Tetragonal Cu2ZnZrS4 from first principles

This crystal was modelled from Cu2ZnSnS4 (I-4) by replacing Sn by Zr.

We optimised the atoms and lattice with plane-wave PBE, keeping the symmetry. We then ran the hybrid HSE06 and r2SCAN+SOC on the result. For comparison we relaxed it with the machine-learned potential PET-OMat-S.

Computing times, on virtual CPUs of a shared Intel Xeon (Granite Rapids) server
Method | k-points | One run
PBE | 9×9×9 | 4.3 min on 1 CPU
r2SCAN+SOC | 9×9×9 | 9.4 min on 4 CPUs
HSE06 | 5×5×5 | 4.7 min on 2 CPUs
PET-OMat-S | n/a | under 1 s on 1 CPU
One run is the wall time to compute the 8-atom cell from scratch, at fixed geometry with those k-points, plus any analysis of its bands, orbitals and charges, which differs between methods.

The HSE06 k-mesh misses a band edge, which was reached by a step of 0.19 eV along the PBE bands. The formation energy's elemental references include the S8 molecule.

data_Cu2ZnZrS4
_symmetry_space_group_name_H-M 'I-4'
_symmetry_Int_Tables_number 82
_cell_length_a 5.432
_cell_length_b 5.432
_cell_length_c 11.009
_cell_angle_alpha 90
_cell_angle_beta 90
_cell_angle_gamma 90
loop_
_atom_site_label
_atom_site_fract_x
_atom_site_fract_y
_atom_site_fract_z
S1 0.243 0.238 0.1285
Cu1 0 0 0
Cu2 0.5 0 0.25
Zn1 0 0.5 0.25
Zr1 0 0 0.5

Zr has 4 S at 2.44 Å; Zn has 4 S at 2.36 Å; Cu has 4 S at 2.33 Å.

At 0 K, PBE finds no imaginary vibration at the zone centre.

Property | Method and value
Band gap (eV) | PBE gives 1.07, HSE06 gives 2.15, r2SCAN+SOC gives 1.27
Formation energy (eV/atom) | PBE gives −0.801, PET-OMat-S gives −0.803
Volume per atom (Å³) | PBE gives 20.30, PET-OMat-S gives 20.24
Bulk modulus (GPa) | PBE gives 72, PET-OMat-S gives 74
Harmonic-mean electron mass (m_e) | PBE gives 0.642
Shear modulus (GPa) | PBE gives 19, PET-OMat-S gives 20
Highest TO phonon at Γ (cm⁻¹) | PBE gives 354, PET-OMat-S gives 356

In PBE the gap is indirect; the valence edge is mainly Cu d and S p; the conduction edge is mainly Zr d.